Relaxed structures: SrAu2Ge2

In SrAu2Ge2, one Ge atom in 12 (4-fold site) was replaced by Al or As. All runs used one cell of 30 atoms, in which the atoms and the lattice relaxed.

SrAu2Ge2 (Cmme), relaxed in r2SCAN:
{"group": "Cmme", "cell": {"a": 6.322, "b": 6.361, "c": 10.7}, "sites": [["Au", "4a", 0.25, 0, 0], ["Au", "4g", 0, 0.25, 0.3693], ["Ge", "4b", 0.25, 0, 0.5], ["Ge", "4g", 0, 0.25, 0.1316], ["Sr", "4g", 0, 0.25, 0.7541]]}

SrAu2Ge2 (Cmme), relaxed in PBEsol:
{"group": "Cmme", "cell": {"a": 6.264, "b": 6.3, "c": 10.66}, "sites": [["Au", "4a", 0.25, 0, 0], ["Au", "4g", 0, 0.25, 0.3683], ["Ge", "4b", 0.25, 0, 0.5], ["Ge", "4g", 0, 0.25, 0.1315], ["Sr", "4g", 0, 0.25, 0.7544]]}

SrAu2Ge2 (Cmme), relaxed in HSE06:
{"group": "Cmme", "cell": {"a": 6.296, "b": 6.335, "c": 10.815}, "sites": [["Au", "4a", 0.25, 0, 0], ["Au", "4g", 0, 0.25, 0.3673], ["Ge", "4b", 0.25, 0, 0.5], ["Ge", "4g", 0, 0.25, 0.1315], ["Sr", "4g", 0, 0.25, 0.7548]]}

Al substituting for Ge (4-fold site) in SrAu2Ge2 (Cmme), 1 in 12, relaxed in r2SCAN:
{"group": "C222", "cell": {"a": 6.31, "b": 19.026, "c": 10.716}, "sites": [["Al", "2d", 0, 0, 0.5], ["Au", "2a", 0, 0, 0], ["Au", "2b", 0, 0.5, 0], ["Au", "4g", 0, 0.1673, 0], ["Au", "4g", 0, 0.3325, 0], ["Au", "4k", 0.25, 0.25, 0.6282], ["Au", "8l", 0.245, 0.0801, 0.3692], ["Ge", "2c", 0, 0.5, 0.5], ["Ge", "4h", 0, 0.1637, 0.5], ["Ge", "4h", 0, 0.3355, 0.5], ["Ge", "4k", 0.25, 0.25, 0.8668], ["Ge", "8l", 0.249, 0.0838, 0.1313], ["Sr", "4k", 0.25, 0.25, 0.249], ["Sr", "8l", 0.2478, 0.416, 0.7563]]}

Al substituting for Ge (4-fold site) in SrAu2Ge2 (Cmme), 1 in 12, relaxed in PBEsol:
{"group": "C222", "cell": {"a": 6.249, "b": 18.839, "c": 10.69}, "sites": [["Al", "2d", 0, 0, 0.5], ["Au", "2a", 0, 0, 0], ["Au", "2b", 0, 0.5, 0], ["Au", "4g", 0, 0.1673, 0], ["Au", "4g", 0, 0.3325, 0], ["Au", "4k", 0.25, 0.25, 0.6297], ["Au", "8l", 0.2458, 0.0807, 0.368], ["Ge", "2c", 0, 0.5, 0.5], ["Ge", "4h", 0, 0.1643, 0.5], ["Ge", "4h", 0, 0.3351, 0.5], ["Ge", "4k", 0.25, 0.25, 0.8667], ["Ge", "8l", 0.2493, 0.0838, 0.1314], ["Sr", "4k", 0.25, 0.25, 0.2483], ["Sr", "8l", 0.2482, 0.4161, 0.7563]]}

Al substituting for Ge (4-fold site) in SrAu2Ge2 (Cmme), 1 in 12, relaxed in HSE06:
{"group": "C222", "cell": {"a": 6.288, "b": 18.973, "c": 10.817}, "sites": [["Al", "2d", 0, 0, 0.5], ["Au", "2a", 0, 0, 0], ["Au", "2b", 0, 0.5, 0], ["Au", "4g", 0, 0.1673, 0], ["Au", "4g", 0, 0.3325, 0], ["Au", "4k", 0.25, 0.25, 0.63], ["Au", "8l", 0.2456, 0.0804, 0.3675], ["Ge", "2c", 0, 0.5, 0.5], ["Ge", "4h", 0, 0.1639, 0.5], ["Ge", "4h", 0, 0.3355, 0.5], ["Ge", "4k", 0.25, 0.25, 0.8668], ["Ge", "8l", 0.2489, 0.0837, 0.1313], ["Sr", "4k", 0.25, 0.25, 0.2481], ["Sr", "8l", 0.248, 0.416, 0.7565]]}

As substituting for Ge (4-fold site) in SrAu2Ge2 (Cmme), 1 in 12, relaxed in r2SCAN:
{"group": "C222", "cell": {"a": 6.334, "b": 19.16, "c": 10.669}, "sites": [["As", "2d", 0, 0, 0.5], ["Au", "2a", 0, 0, 0], ["Au", "2b", 0, 0.5, 0], ["Au", "4g", 0, 0.166, 0], ["Au", "4g", 0, 0.3343, 0], ["Au", "4k", 0.25, 0.25, 0.6331], ["Au", "8l", 0.2457, 0.4142, 0.3703], ["Ge", "2c", 0, 0.5, 0.5], ["Ge", "4h", 0, 0.1689, 0.5], ["Ge", "4h", 0, 0.3308, 0.5], ["Ge", "4k", 0.25, 0.25, 0.8702], ["Ge", "8l", 0.25, 0.083, 0.132], ["Sr", "4k", 0.25, 0.25, 0.2437], ["Sr", "8l", 0.2491, 0.0828, 0.7518]]}

As substituting for Ge (4-fold site) in SrAu2Ge2 (Cmme), 1 in 12, relaxed in PBEsol:
{"group": "C222", "cell": {"a": 6.272, "b": 18.967, "c": 10.63}, "sites": [["As", "2d", 0, 0, 0.5], ["Au", "2a", 0, 0, 0], ["Au", "2b", 0, 0.5, 0], ["Au", "4g", 0, 0.166, 0], ["Au", "4g", 0, 0.3341, 0], ["Au", "4k", 0.25, 0.25, 0.6335], ["Au", "8l", 0.2465, 0.4147, 0.3691], ["Ge", "2c", 0, 0.5, 0.5], ["Ge", "4h", 0, 0.1682, 0.5], ["Ge", "4h", 0, 0.3313, 0.5], ["Ge", "4k", 0.25, 0.25, 0.8702], ["Ge", "8l", 0.2499, 0.417, 0.1319], ["Sr", "4k", 0.25, 0.25, 0.244], ["Sr", "8l", 0.2494, 0.0829, 0.7525]]}

As substituting for Ge (4-fold site) in SrAu2Ge2 (Cmme), 1 in 12, relaxed in HSE06:
{"group": "C222", "cell": {"a": 6.303, "b": 19.092, "c": 10.777}, "sites": [["As", "2d", 0, 0, 0.5], ["Au", "2a", 0, 0, 0], ["Au", "2b", 0, 0.5, 0], ["Au", "4g", 0, 0.1662, 0], ["Au", "4g", 0, 0.3342, 0], ["Au", "4k", 0.25, 0.25, 0.6348], ["Au", "8l", 0.247, 0.4145, 0.3685], ["Ge", "2c", 0, 0.5, 0.5], ["Ge", "4h", 0, 0.1691, 0.5], ["Ge", "4h", 0, 0.3308, 0.5], ["Ge", "4k", 0.25, 0.25, 0.8701], ["Ge", "8l", 0.2499, 0.4168, 0.1319], ["Sr", "4k", 0.25, 0.25, 0.2433], ["Sr", "8l", 0.2493, 0.0828, 0.7526]]}
